Relaxed structures: AuSn

In AuSn, every Sn atom was replaced by Li or Cd. Each began in the structure of AuSn, and the atoms and the lattice relaxed within its symmetry.

AuSn (P63/mmc), relaxed in WC (Quantum ESPRESSO):
{"group": "P6_3/mmc", "cell": {"a": 4.338, "c": 5.565}, "sites": [["Au", "2a", 0, 0, 0], ["Sn", "2c", "1/3", "2/3", 0.25]]}

AuLi (P63/mmc), relaxed in PBEsol (our DFT code):
{"group": "P6_3/mmc", "cell": {"a": 3.953, "c": 5.338}, "sites": [["Au", "2a", 0, 0, 0], ["Li", "2c", "1/3", "2/3", 0.25]]}

AuLi (P63/mmc), relaxed in WC (Quantum ESPRESSO):
{"group": "P6_3/mmc", "cell": {"a": 3.955, "c": 5.36}, "sites": [["Au", "2a", 0, 0, 0], ["Li", "2c", "1/3", "2/3", 0.25]]}

AuLi (P63/mmc), relaxed in r2SCAN (our DFT code):
{"group": "P6_3/mmc", "cell": {"a": 3.984, "c": 5.374}, "sites": [["Au", "2a", 0, 0, 0], ["Li", "2c", "1/3", "2/3", 0.25]]}

AuLi (P63/mmc), relaxed in RPBE (SIESTA):
{"group": "P6_3/mmc", "cell": {"a": 3.981, "c": 5.568}, "sites": [["Au", "2a", 0, 0, 0], ["Li", "2c", "1/3", "2/3", 0.25]]}

AuCd (P63/mmc), relaxed in WC (Quantum ESPRESSO):
{"group": "P6_3/mmc", "cell": {"a": 4.288, "c": 5.43}, "sites": [["Au", "2a", 0, 0, 0], ["Cd", "2c", "1/3", "2/3", 0.25]]}

AuCd (P63/mmc), relaxed in RPBE (SIESTA):
{"group": "P6_3/mmc", "cell": {"a": 4.391, "c": 5.554}, "sites": [["Au", "2a", 0, 0, 0], ["Cd", "2c", "1/3", "2/3", 0.25]]}

AuCd (P63/mmc), held on the lattice of AuSn, relaxed in PBEsol (our DFT code):
{"group": "P6_3/mmc", "cell": {"a": 4.336, "c": 5.54}, "sites": [["Au", "2a", 0, 0, 0], ["Cd", "2c", "1/3", "2/3", 0.25]]}

AuCd (P63/mmc), held on the lattice of AuSn, relaxed in WC (Quantum ESPRESSO):
{"group": "P6_3/mmc", "cell": {"a": 4.339, "c": 5.566}, "sites": [["Au", "2a", 0, 0, 0], ["Cd", "2c", "1/3", "2/3", 0.25]]}

AuCd (P63/mmc), held on the lattice of AuSn, relaxed in RPBE (SIESTA):
{"group": "P6_3/mmc", "cell": {"a": 4.446, "c": 5.732}, "sites": [["Au", "2a", 0, 0, 0], ["Cd", "2c", "1/3", "2/3", 0.25]]}
